Trigonal BaCa2Cu2In2 from first principles

This crystal was built from BaCa2Zn2Ga2 (R-3m) by replacing Zn by Cu, then replacing Ga by In.

Method
r2SCAN: meta-GGA DFT (VASP), gave the structure
PBEsol: plane-wave DFT (VASP), relaxed for itself
MACE-MPA-0: machine-learned potential, relaxed for itself
optPBE-vdW: plane-wave DFT (VASP), relaxed for itself

Computing times, on virtual CPUs of a shared Intel Xeon server
Method | k-points | One run
r2SCAN (VASP) | 11×11×11 | 5.5 min on 16 CPUs
PBEsol (VASP) | 11×11×11 | 3.2 min on 6 CPUs
optPBE-vdW (VASP) | 11×11×11 | 3.2 min on 8 CPUs
r2SCAN+D3(BJ) (VASP) | 11×11×11 | 12 min on 8 CPUs
MACE-MPA-0 | n/a | under 1 s on 1 CPU
One run is the wall time to compute the 7-atom cell from scratch, at fixed geometry with those k-points, plus any analysis of its bands, orbitals and charges, which differs between methods.

optPBE-vdW is a nonlocal van der Waals functional whose exchange was fitted to molecular dimers. The density of states is a broadened average over interpolated bands, and can be 20% or more from the value at the Fermi level itself.

Properties
Property | r2SCAN | PBEsol | MACE-MPA-0 | optPBE-vdW
Formation energy (eV/atom) | −0.266 | −0.202 | −0.213 | −0.255
Volume per atom (Å³) | 29.38 | 28.16 | 29.20 | 29.62
Bulk modulus (GPa) | n/a | n/a | 32 | n/a
Density of states at E_F (states/eV per atom) | 0.74 | 0.82 | n/a | 0.85

It has no band gap in r2SCAN.

Stability
At 0 K, MACE-MPA-0 finds no imaginary vibration in a supercell of 28 atoms.

Structure
The crystal is trigonal, R-3m (No. 166, hexagonal axes), with a = 4.672 Å, c = 32.638 Å. Its sites are Ca 6c (0, 0, 0.1265); Cu 6c (0, 0, 0.4105); In 6c (0, 0, 0.2561); Ba 3a (0, 0, 0).